Crystal record: SnMoS4 (R3m)

SnMoS4 was derived from ZrMoS4 (R3m; itself made from MoS2 by substitution) by replacing Zr by Sn.

Method
The geometry is from r2SCAN+D3(BJ) (our DFT code, 500 eV cutoff) under symmetry constraints. Single-point runs followed with the hybrid HISS (our DFT code). Values from the hybrid HSE06+D3(BJ) (our DFT code) and rVV10 (our DFT code) follow a separate relaxation.

Computing times, on virtual CPUs of a shared AMD EPYC server
Method | k-points | One run
r2SCAN+D3(BJ) (our DFT code) | 12×12×12 | 2.3 min on 1 CPU
rVV10 (our DFT code) | 12×12×12 | 2.2 min on 1 CPU
r2SCAN+rVV10 (VASP) | 12×12×12 | not given
MS0 (VASP) | 12×12×12 | not given
HISS (our DFT code) | 7×7×7 | 1.7 min on 4 CPUs
HSE06+D3(BJ) (our DFT code) | 11×11×11 | 42 s on 16 CPUs
PBEsol+DMFT (w2dynamics) | 12×12×12 | not given
One run is the wall time to compute the 6-atom cell from scratch, at fixed geometry with those k-points, plus any analysis of its bands, orbitals and charges, which differs between methods. DMFT's k-points and times are for primitive cells, which can have fewer atoms, and one run covers its bands and all the iterations of its loop.

The formation energy's elemental references include the S8 molecule. HSE06+D3(BJ) (our DFT code): In tests on layered crystals, this functional made a layer's own lattice about 1% too small, and put the layers about 3% too close. HISS is a doubly range-separated hybrid on PBE, with exact exchange only at middle range.

Structure
data_SnMoS4
_symmetry_space_group_name_H-M 'R3m'
_symmetry_Int_Tables_number 160
_cell_length_a 3.376
_cell_length_b 3.376
_cell_length_c 36.723
_cell_angle_alpha 90
_cell_angle_beta 90
_cell_angle_gamma 120
loop_
_atom_site_label
_atom_site_fract_x
_atom_site_fract_y
_atom_site_fract_z
S1 0 0 0.2928
S2 0 0 0.3742
S3 0 0 0.7891
S4 0 0 0.8776
Sn1 0 0 0.5001
Mo1 0 0 0.0002

Sn has 6 S at 2.54 Å; Mo has 6 S at 2.46 Å.

Properties
Property | r2SCAN+D3(BJ) | HSE06+D3(BJ) | rVV10 | HISS
Band gap (eV) | 0.22 | 0.53 | 0.00 | 0.54
Formation energy (eV/atom) | −0.566 | −0.566 | −0.488 | n/a
Volume per atom (Å³) | 20.13 | 18.85 | 20.78 | n/a
Harmonic-mean electron mass (m_e) | n/a | 0.448 | n/a | n/a
Harmonic-mean hole mass (m_e) | n/a | 0.86 | n/a | n/a
Highest TO phonon at Γ (cm⁻¹) | 436 | n/a | 399 | n/a

Dynamical mean-field theory (PBEsol+DMFT in w2dynamics; U = 3.2 eV and J = 0.53 eV on Mo d; a static U of 3 eV on S p) describes the paramagnet at 600 K. Such results depend on U and J, and a gap is typically 0.6 eV off. The paramagnet is an insulator, whose states are 41% Mo d just below the gap and 38% just above. It has a gap of about 0.2 eV and no large unscreened d moment.

Stability
At 0 K, r2SCAN+D3(BJ) finds no imaginary vibration at the zone centre, though rVV10 finds a vibration that is very soft or unstable.